Relaxed structures: BaTiTe2H2

Biaxial strain was applied to BaTiTe2H2 in the (100) plane. Positive strain is tensile. Indices refer to the conventional cell of the ordered crystal (Pmm2). The atoms and the rest of the lattice relaxed, so that the only stress is the imposed one.

BaTiTe2H2 (Pmm2), relaxed in PBE (VASP):
{"group": "Pmm2", "cell": {"a": 3.845, "b": 4.2, "c": 7.586}, "sites": [["Ba", "1c", 0.5, 0, 0.5064], ["H", "1a", 0, 0, 0.7647], ["H", "1c", 0.5, 0, 0.1043], ["Te", "1b", 0, 0.5, 0.264], ["Te", "1d", 0.5, 0.5, 0.8574], ["Ti", "1a", 0, 0, 0.0031]]}

BaTiTe2H2 (Pmm2), +0.75% biaxial strain in the (100) plane, relaxed in PBE (VASP):
{"group": "Pmm2", "cell": {"a": 3.831, "b": 4.232, "c": 7.642}, "sites": [["Ba", "1c", 0.5, 0, 0.5071], ["H", "1a", 0, 0, 0.7662], ["H", "1c", 0.5, 0, 0.1027], ["Te", "1b", 0, 0.5, 0.2634], ["Te", "1d", 0.5, 0.5, 0.8574], ["Ti", "1a", 0, 0, 0.0031]]}

BaTiTe2H2 (Pmm2), +1.5% biaxial strain in the (100) plane, relaxed in PBE (VASP):
{"group": "Pmm2", "cell": {"a": 3.817, "b": 4.264, "c": 7.699}, "sites": [["Ba", "1c", 0.5, 0, 0.5078], ["H", "1a", 0, 0, 0.7676], ["H", "1c", 0.5, 0, 0.1012], ["Te", "1b", 0, 0.5, 0.263], ["Te", "1d", 0.5, 0.5, 0.8574], ["Ti", "1a", 0, 0, 0.003]]}

BaTiTe2H2 (Pmm2), +2.25% biaxial strain in the (100) plane, relaxed in PBE (VASP):
{"group": "Pmm2", "cell": {"a": 3.805, "b": 4.295, "c": 7.756}, "sites": [["Ba", "1c", 0.5, 0, 0.5085], ["H", "1a", 0, 0, 0.769], ["H", "1c", 0.5, 0, 0.0995], ["Te", "1b", 0, 0.5, 0.2627], ["Te", "1d", 0.5, 0.5, 0.8574], ["Ti", "1a", 0, 0, 0.0028]]}

BaTiTe2H2 (Pmm2), +2.25% biaxial strain in the (100) plane, other dimensions held, relaxed in PBE (VASP):
{"group": "Pmm2", "cell": {"a": 3.845, "b": 4.295, "c": 7.756}, "sites": [["Ba", "1c", 0.5, 0, 0.5078], ["H", "1a", 0, 0, 0.7694], ["H", "1c", 0.5, 0, 0.0992], ["Te", "1b", 0, 0.5, 0.263], ["Te", "1d", 0.5, 0.5, 0.8575], ["Ti", "1a", 0, 0, 0.0031]]}
